Computed properties of BaMnAl6 (P4/mmm)

This crystal was built from SrCuAl6 (P4/mmm) by replacing Cu by Mn, then replacing Sr by Ba.

How was it computed?
We optimised the atoms and lattice with plane-wave PBEsol in VASP, keeping the symmetry. For comparison we relaxed it with the hybrid HSE06 (our DFT code).

Computing times, on virtual CPUs of a shared AMD EPYC server
Method | k-points | One run
PBEsol (VASP) | 9×9×5 | not given
r2SCAN (our DFT code) | 9×9×5 | 50 s on 1 CPU
HSE06 (our DFT code) | 7×7×4 | 2.3 min on 6 CPUs
PBEsol+DMFT (w2dynamics) | 8×8×4 | not given
One run is the wall time to compute the 8-atom cell from scratch, at fixed geometry with those k-points, plus any analysis of its bands, orbitals and charges, which differs between methods. DMFT's k-points and times are for primitive cells, which can have fewer atoms, and one run covers its bands and all the iterations of its loop.

The formation energy's elemental references include antiferromagnetic fcc Mn. The anisotropy is the energy with the spins across an axis, as a mean over such directions, less that with them along it. Here that axis is the crystal's main axis of symmetry. It is the spin-orbit part alone, with no dipolar or shape energy, for a perfectly ordered crystal at 0 K, from the magnetic force theorem on a finer k-mesh than the one listed (in the first method, 15×15×8). In tests on 17 metals, PBEsol gave the measured sign for 16, but came within a factor of two for only 10. HSE06 tends to make a metal's bands too wide and its moments too large, so a GGA is often nearer to measurement. Bulk BaMnAl6 was computed with parallel spins. At its relaxed geometry under PBEsol, the lower of two antiparallel starts ends about 25 meV per magnetic atom higher, and no other order was tried.

Where are the atoms?
The crystal is tetragonal (P4/mmm). Its primitive cell in fractional coordinates:
a, b, c = 4.323, 4.323, 8.653 Å; α, β, γ = 90°, 90°, 90°
Al 0.5 0.5 0.152
Al 0.5 0.5 0.848
Al 0 0.5 0.339
Al 0 0.5 0.661
Al 0.5 0 0.339
Al 0.5 0 0.661
Mn 0 0 0.5
Ba 0 0 0

What is known of its stability?
At 0 K, LDA in our DFT code finds no imaginary vibration at the zone centre, though HSE06 finds it unstable against strain.

What does the calculation predict?
Property | Method and value
Formation energy (eV/atom) | PBEsol gives −0.095
Spin moment per atom (μB) | PBEsol gives 0.34, HSE06 gives 0.54
Volume per atom (Å³) | PBEsol gives 20.21
Magnetocrystalline anisotropy (positive for an easy axis), in meV/atom | PBEsol gives −0.033

It has no band gap in PBEsol, and the states at the Fermi level are mainly Mn d. It has none in HSE06 either. Dynamical mean-field theory (PBEsol+DMFT in w2dynamics; U = 6 eV and J = 0.76 eV on Mn d) describes the paramagnet at 600 K. Such results depend on U and J. The paramagnet is a bad metal, in which d electrons of Mn scatter too strongly to form quasiparticles, so it has no mass enhancement. It has unscreened d moments of up to 2.6 μB.